Crystal record: Bi2MnAlO6 (I4/m)

Bi2MnAlO6 was built from Bi2FeAlO6 (I4/m; itself made from LaAlO3 by substitution) by replacing Fe by Mn.

The geometry is from LDA (VASP, 520 eV cutoff) under symmetry constraints. Values from the machine-learned potential MACE-MPA-0 follow a separate relaxation.

Computing times, on virtual CPUs of a shared server
Method | k-points | One run
LDA (VASP) | 8×8×8 | 3.1 min on 4 CPUs
MACE-MPA-0 | n/a | under 1 s on 1 CPU
One run is the wall time to compute the 10-atom cell from scratch, at fixed geometry with those k-points, plus any analysis of its bands, orbitals and charges, which differs between methods.

A machine-learned potential finds that this structure, once disturbed, distorts and gains at least 53 meV per atom. The density of states is a broadened average over interpolated bands, and can be 20% or more from the value at the Fermi level itself. LDA often misses the gap of magnetic compounds like this one. The formation energy's elemental references include antiferromagnetic fcc Mn. Bulk Bi2MnAlO6 was computed with parallel spins. At its relaxed geometry under LDA, one antiparallel start ends within 15 meV per magnetic atom, so the true order is left open.

data_Bi2MnAlO6
_symmetry_space_group_name_H-M 'I4/m'
_symmetry_Int_Tables_number 87
_cell_length_a 5.207
_cell_length_b 5.207
_cell_length_c 7.998
_cell_angle_alpha 90
_cell_angle_beta 90
_cell_angle_gamma 90
loop_
_atom_site_label
_atom_site_fract_x
_atom_site_fract_y
_atom_site_fract_z
O1 0.1924 0.3074 0
O2 0 0 0.2647
Al1 0 0 0.5
Mn1 0 0 0
Bi1 0 0.5 0.25

Method | Formation energy (eV/atom) | Spin moment per atom (μB) | Volume per atom (Å³) | Density of states at E_F (states/eV per atom)
LDA | −2.033 | 0.39 | 10.84 | 0.15
MACE-MPA-0 | n/a | n/a | 11.66 | n/a

It has no band gap in LDA.

At 0 K, MACE-MPA-0 finds it unstable, with imaginary vibration at the zone centre (down to 180i cm⁻¹).